Relaxed structures: Ag2ZnSnS4

In Ag2ZnSnS4, one Ag atom in 8 was replaced by Be or Lu. All runs used one cell of 32 atoms, in which the atoms and the lattice relaxed.

Be substituting for Ag in Ag2ZnSnS4 (I-42m), 1 in 8, relaxed in r2SCAN:
{"group": "I-4", "cell": {"a": 7.844, "c": 23.324}, "sites": [["Ag", "2b", 0, 0, 0.5], ["Ag", "2c", 0, 0.5, 0.25], ["Ag", "2d", 0, 0.5, 0.75], ["Ag", "4e", 0, 0, 0.2593], ["Ag", "4f", 0, 0.5, 0.0063], ["Be", "2a", 0, 0, 0], ["S", "8g", 0.0066, 0.262, 0.3237], ["S", "8g", 0.0086, 0.781, 0.0565], ["S", "8g", 0.0087, 0.7452, 0.5648], ["S", "8g", 0.0111, 0.2419, 0.8157], ["Sn", "8g", 0.2392, 0.7509, 0.8782], ["Zn", "8g", 0.2428, 0.2482, 0.8786]]}

Be substituting for Ag in Ag2ZnSnS4 (I-42m), 1 in 8, relaxed in PBEsol:
{"group": "I-4", "cell": {"a": 7.805, "c": 22.895}, "sites": [["Ag", "2b", 0, 0, 0.5], ["Ag", "2c", 0, 0.5, 0.25], ["Ag", "2d", 0, 0.5, 0.75], ["Ag", "4e", 0, 0, 0.2592], ["Ag", "4f", 0, 0.5, 0.0055], ["Be", "2a", 0, 0, 0], ["S", "8g", 0.009, 0.2612, 0.3217], ["S", "8g", 0.0098, 0.7791, 0.056], ["S", "8g", 0.0113, 0.746, 0.5638], ["S", "8g", 0.0117, 0.242, 0.8138], ["Sn", "8g", 0.2402, 0.75, 0.8778], ["Zn", "8g", 0.242, 0.2471, 0.8781]]}

Be substituting for Ag in Ag2ZnSnS4 (I-42m), 1 in 8, relaxed in r2SCAN+D3(BJ):
{"group": "I-4", "cell": {"a": 7.799, "c": 23.19}, "sites": [["Ag", "2b", 0, 0, 0.5], ["Ag", "2c", 0, 0.5, 0.25], ["Ag", "2d", 0, 0.5, 0.75], ["Ag", "4e", 0, 0, 0.2597], ["Ag", "4f", 0, 0.5, 0.0068], ["Be", "2a", 0, 0, 0], ["S", "8g", 0.0069, 0.2624, 0.3236], ["S", "8g", 0.009, 0.7814, 0.0565], ["S", "8g", 0.0091, 0.7447, 0.5647], ["S", "8g", 0.0118, 0.2414, 0.8153], ["Sn", "8g", 0.2387, 0.7509, 0.8781], ["Zn", "8g", 0.2427, 0.2478, 0.8786]]}

Lu substituting for Ag in Ag2ZnSnS4 (I-42m), 1 in 8, relaxed in r2SCAN:
{"group": "I-4", "cell": {"a": 7.908, "c": 24.116}, "sites": [["Ag", "2b", 0, 0, 0.5], ["Ag", "2c", 0, 0.5, 0.25], ["Ag", "2d", 0, 0.5, 0.75], ["Ag", "4e", 0, 0, 0.2516], ["Ag", "4f", 0, 0.5, 0.501], ["Lu", "2a", 0, 0, 0], ["S", "8g", 0.007, 0.7508, 0.5666], ["S", "8g", 0.0091, 0.7492, 0.0669], ["S", "8g", 0.0149, 0.2481, 0.8162], ["S", "8g", 0.0165, 0.2525, 0.3171], ["Sn", "8g", 0.2421, 0.2498, 0.6292], ["Zn", "8g", 0.2403, 0.7482, 0.6254]]}

Lu substituting for Ag in Ag2ZnSnS4 (I-42m), 1 in 8, relaxed in PBEsol:
{"group": "I-4", "cell": {"a": 7.884, "c": 23.578}, "sites": [["Ag", "2b", 0, 0, 0.5], ["Ag", "2c", 0, 0.5, 0.25], ["Ag", "2d", 0, 0.5, 0.75], ["Ag", "4e", 0, 0, 0.2515], ["Ag", "4f", 0, 0.5, 0.5012], ["Lu", "2a", 0, 0, 0], ["S", "8g", 0.0108, 0.7464, 0.0667], ["S", "8g", 0.0131, 0.2483, 0.8145], ["S", "8g", 0.0143, 0.7513, 0.5651], ["S", "8g", 0.0153, 0.2521, 0.3152], ["Sn", "8g", 0.2388, 0.2493, 0.6282], ["Zn", "8g", 0.2428, 0.748, 0.6267]]}

Lu substituting for Ag in Ag2ZnSnS4 (I-42m), 1 in 8, relaxed in r2SCAN+D3(BJ):
{"group": "I-4", "cell": {"a": 7.849, "c": 24.074}, "sites": [["Ag", "2b", 0, 0, 0.5], ["Ag", "2c", 0, 0.5, 0.25], ["Ag", "2d", 0, 0.5, 0.75], ["Ag", "4e", 0, 0, 0.2515], ["Ag", "4f", 0, 0.5, 0.5007], ["Lu", "2a", 0, 0, 0], ["S", "8g", 0.0097, 0.7507, 0.5664], ["S", "8g", 0.0105, 0.7489, 0.067], ["S", "8g", 0.0131, 0.2482, 0.8161], ["S", "8g", 0.016, 0.2524, 0.3169], ["Sn", "8g", 0.2414, 0.2491, 0.6285], ["Zn", "8g", 0.2413, 0.7477, 0.6259]]}

Lu substituting for Ag in Ag2ZnSnS4 (I-42m), 1 in 8, relaxed in HSE06:
{"group": "I-4", "cell": {"a": 7.946, "c": 24.22}, "sites": [["Ag", "2b", 0, 0, 0.5], ["Ag", "2c", 0, 0.5, 0.25], ["Ag", "2d", 0, 0.5, 0.75], ["Ag", "4e", 0, 0, 0.2513], ["Ag", "4f", 0, 0.5, 0.5011], ["Lu", "2a", 0, 0, 0], ["S", "8g", 0.0079, 0.7505, 0.5669], ["S", "8g", 0.0083, 0.7495, 0.0673], ["S", "8g", 0.0093, 0.2486, 0.8168], ["S", "8g", 0.0125, 0.2521, 0.3175], ["Sn", "8g", 0.2413, 0.2489, 0.6279], ["Zn", "8g", 0.2407, 0.7476, 0.6263]]}
